Relaxed structures: Fe5Ni3B4

One point defect at a time was put into Fe5Ni3B4: Fe vacancy (site 1 of 4); Fe vacancy (site 4 of 4); Fe-on-Ni antisite (next to 4 B, 5 Fe and 6 Ni). The perfect cell has 36 atoms. Its lattice was held, and the atoms relaxed.

Fe5Ni3B4 (Amm2), spin-polarized, relaxed in r2SCAN:
{"group": "Amm2", "cell": {"a": 7.132, "b": 4.249, "c": 7.112}, "sites": [["B", "8f", 0.2529, 0.2332, 0.9996], ["Fe", "2a", 0, 0, 0.0831], ["Fe", "2a", 0, 0, 0.4156], ["Fe", "2b", 0.5, 0, 0.5846], ["Fe", "4c", 0.1665, 0, 0.7434], ["Ni", "2b", 0.5, 0, 0.9173], ["Ni", "4c", 0.3297, 0, 0.2571]]}

Fe5Ni3B4 (Amm2), spin-polarized, relaxed in PBEsol:
{"group": "Amm2", "cell": {"a": 7.027, "b": 4.168, "c": 7.032}, "sites": [["B", "8f", 0.2507, 0.2499, 0.4997], ["Fe", "2a", 0, 0, 0.5853], ["Fe", "2a", 0, 0, 0.9173], ["Fe", "2b", 0.5, 0, 0.414], ["Fe", "4c", 0.1636, 0, 0.2515], ["Ni", "2b", 0.5, 0, 0.0846], ["Ni", "4c", 0.331, 0, 0.7485]]}

A neutral Fe vacancy (site 1 of 4) in Fe5Ni3B4 (Amm2), 36-atom cell, spin-polarized, relaxed in r2SCAN:
{"group": "Amm2", "cell": {"a": 7.132, "b": 12.747, "c": 7.112}, "sites": [["B", "8f", 0.2561, 0.0817, 0.5024], ["B", "8f", 0.2561, 0.0767, 0.9957], ["B", "8f", 0.2567, 0.2399, 0.5015], ["Fe", "2a", 0, 0, 0.0805], ["Fe", "2a", 0, 0, 0.4119], ["Fe", "4c", 0.1629, 0, 0.7453], ["Fe", "4d", 0, 0.1659, 0.5842], ["Fe", "4d", 0, 0.1689, 0.9173], ["Fe", "4e", 0.5, 0.1674, 0.083], ["Fe", "8f", 0.1687, 0.1653, 0.2442], ["Ni", "2b", 0.5, 0, 0.9063], ["Ni", "4c", 0.3321, 0, 0.2549], ["Ni", "4e", 0.5, 0.1597, 0.4221], ["Ni", "8f", 0.3296, 0.1666, 0.7565]]}

A neutral Fe vacancy (site 1 of 4) in Fe5Ni3B4 (Amm2), 36-atom cell, spin-polarized, relaxed in PBEsol:
{"group": "Amm2", "cell": {"a": 7.027, "b": 12.503, "c": 7.032}, "sites": [["B", "8f", 0.2514, 0.0801, 0.5035], ["B", "8f", 0.2525, 0.0812, 0.9964], ["B", "8f", 0.253, 0.2477, 0.5007], ["Fe", "2a", 0, 0, 0.0831], ["Fe", "2a", 0, 0, 0.4141], ["Fe", "4c", 0.1616, 0, 0.746], ["Fe", "4d", 0, 0.1668, 0.5831], ["Fe", "4d", 0, 0.1673, 0.9152], ["Fe", "4e", 0.5, 0.1666, 0.0858], ["Fe", "8f", 0.1655, 0.1653, 0.2481], ["Ni", "2b", 0.5, 0, 0.9031], ["Ni", "4c", 0.3342, 0, 0.2551], ["Ni", "4e", 0.5, 0.1597, 0.4221], ["Ni", "8f", 0.3305, 0.1667, 0.7511]]}

A neutral Fe vacancy (site 4 of 4) in Fe5Ni3B4 (Amm2), 36-atom cell, spin-polarized, relaxed in r2SCAN:
{"group": "Amm2", "cell": {"a": 7.132, "b": 12.747, "c": 7.112}, "sites": [["B", "8f", 0.2467, 0.0742, 0.0025], ["B", "8f", 0.2511, 0.2421, 0.4996], ["B", "8f", 0.2536, 0.088, 0.4981], ["Fe", "2a", 0, 0, 0.3913], ["Fe", "2b", 0.5, 0, 0.5844], ["Fe", "4c", 0.1655, 0, 0.7474], ["Fe", "4d", 0, 0.1609, 0.9252], ["Fe", "4d", 0, 0.1626, 0.5839], ["Fe", "4e", 0.5, 0.1657, 0.0844], ["Fe", "8f", 0.1676, 0.1678, 0.2406], ["Ni", "2b", 0.5, 0, 0.9167], ["Ni", "4c", 0.3297, 0, 0.2534], ["Ni", "4e", 0.5, 0.1673, 0.4174], ["Ni", "8f", 0.3294, 0.1658, 0.7595]]}

A neutral Fe vacancy (site 4 of 4) in Fe5Ni3B4 (Amm2), 36-atom cell, spin-polarized, relaxed in PBEsol:
{"group": "Amm2", "cell": {"a": 7.027, "b": 12.503, "c": 7.032}, "sites": [["B", "8f", 0.2466, 0.0796, 0.0024], ["B", "8f", 0.2493, 0.083, 0.4987], ["B", "8f", 0.2494, 0.249, 0.5009], ["Fe", "2a", 0, 0, 0.3972], ["Fe", "2b", 0.5, 0, 0.5858], ["Fe", "4c", 0.1601, 0, 0.7514], ["Fe", "4d", 0, 0.1597, 0.921], ["Fe", "4d", 0, 0.1661, 0.5827], ["Fe", "4e", 0.5, 0.1662, 0.0853], ["Fe", "8f", 0.1637, 0.1675, 0.2464], ["Ni", "2b", 0.5, 0, 0.9159], ["Ni", "4c", 0.3296, 0, 0.248], ["Ni", "4e", 0.5, 0.1668, 0.4159], ["Ni", "8f", 0.3302, 0.1655, 0.7541]]}

A neutral Fe-on-Ni antisite (next to 4 B, 5 Fe and 6 Ni) in Fe5Ni3B4 (Amm2), 36-atom cell, spin-polarized, relaxed in r2SCAN:
{"group": "Amm2", "cell": {"a": 7.132, "b": 12.747, "c": 7.112}, "sites": [["B", "8f", 0.2523, 0.246, 0.4991], ["B", "8f", 0.2525, 0.0797, 0], ["B", "8f", 0.2527, 0.0884, 0.4996], ["Fe", "2a", 0, 0, 0.0836], ["Fe", "2a", 0, 0, 0.4157], ["Fe", "2b", 0.5, 0, 0.5851], ["Fe", "2b", 0.5, 0, 0.9133], ["Fe", "4c", 0.1662, 0, 0.7459], ["Fe", "4d", 0, 0.1658, 0.9151], ["Fe", "4d", 0, 0.1669, 0.5835], ["Fe", "4e", 0.5, 0.1645, 0.0863], ["Fe", "8f", 0.1651, 0.1667, 0.245], ["Ni", "4c", 0.33, 0, 0.2571], ["Ni", "4e", 0.5, 0.1676, 0.4181], ["Ni", "8f", 0.3301, 0.167, 0.7538]]}

A neutral Fe-on-Ni antisite (next to 4 B, 5 Fe and 6 Ni) in Fe5Ni3B4 (Amm2), 36-atom cell, spin-polarized, relaxed in PBEsol:
{"group": "Amm2", "cell": {"a": 7.027, "b": 12.503, "c": 7.032}, "sites": [["B", "8f", 0.25, 0.0825, 0.9997], ["B", "8f", 0.2506, 0.2497, 0.5002], ["B", "8f", 0.251, 0.0826, 0.5007], ["Fe", "2a", 0, 0, 0.0841], ["Fe", "2a", 0, 0, 0.4149], ["Fe", "2b", 0.5, 0, 0.5888], ["Fe", "2b", 0.5, 0, 0.9139], ["Fe", "4c", 0.1642, 0, 0.7498], ["Fe", "4d", 0, 0.1664, "7/12"], ["Fe", "4d", 0, 0.1666, 0.915], ["Fe", "4e", 0.5, 0.1654, 0.0845], ["Fe", "8f", 0.1638, 0.1663, 0.2484], ["Ni", "4c", 0.331, 0, 0.252], ["Ni", "4e", 0.5, 0.1667, 0.4153], ["Ni", "8f", 0.331, 0.167, 0.7506]]}
